Relaxed structures: Fe2Ni2B3

The amount of P in Fe2Ni2B3 was varied, by putting it in place of one B atom (10-fold site) in cells of 28 and 14 atoms. In each cell the atoms and the lattice relaxed.

P substituting for B (10-fold site) in Fe2Ni2B3 (C2/c), 8.33% P, spin-polarized, relaxed in PBEsol (VASP):
{"group": "C2", "cell": {"a": 15.568, "b": 4.81, "c": 6.428, "beta": 100.74}, "sites": [["B", "2a", 0, 0.059, 0], ["B", "4c", 0.0973, 0.0424, 0.8596], ["B", "4c", 0.1023, 0.5444, 0.3431], ["B", "4c", 0.1543, 0.2071, 0.3837], ["B", "4c", 0.1544, 0.7062, 0.8875], ["B", "4c", 0.2496, 0.6907, 0.7508], ["Fe", "4c", 0.0198, 0.1854, 0.3131], ["Fe", "4c", 0.0204, 0.6926, 0.8281], ["Fe", "4c", 0.2326, 0.0625, 0.9317], ["Fe", "4c", 0.2336, 0.5618, 0.4335], ["Ni", "4c", 0.1179, 0.3678, 0.065], ["Ni", "4c", 0.1194, 0.8711, 0.5716], ["Ni", "4c", 0.1355, 0.8776, 0.1765], ["Ni", "4c", 0.1363, 0.3738, 0.6771], ["P", "2b", 0, 0.5742, 0.5]]}

P substituting for B (10-fold site) in Fe2Ni2B3 (C2/c), 16.7% P, spin-polarized, relaxed in PBEsol (VASP):
14
Lattice="3.2245 -2.4096 0.0012 3.2245 2.4096 0.0012 -1.6365 0 7.7874" pbc="T T T"
Ni 2.846 -1.258 0.031
B 4.691 -0.4 0.353
Fe 1.615 0.371 1.55
P 2.815 2.205 1.948
Fe 4.015 0.371 2.346
B 0.94 -0.4 3.544
Ni 2.785 -1.258 3.866
Ni 2.127 1.184 4.091
B 4.059 0.378 4.376
Fe 0.773 -0.32 5.579
B 1.997 -2.113 5.842
Fe 3.222 -0.32 6.104
B -0.065 0.378 7.308
Ni 1.867 1.184 7.592
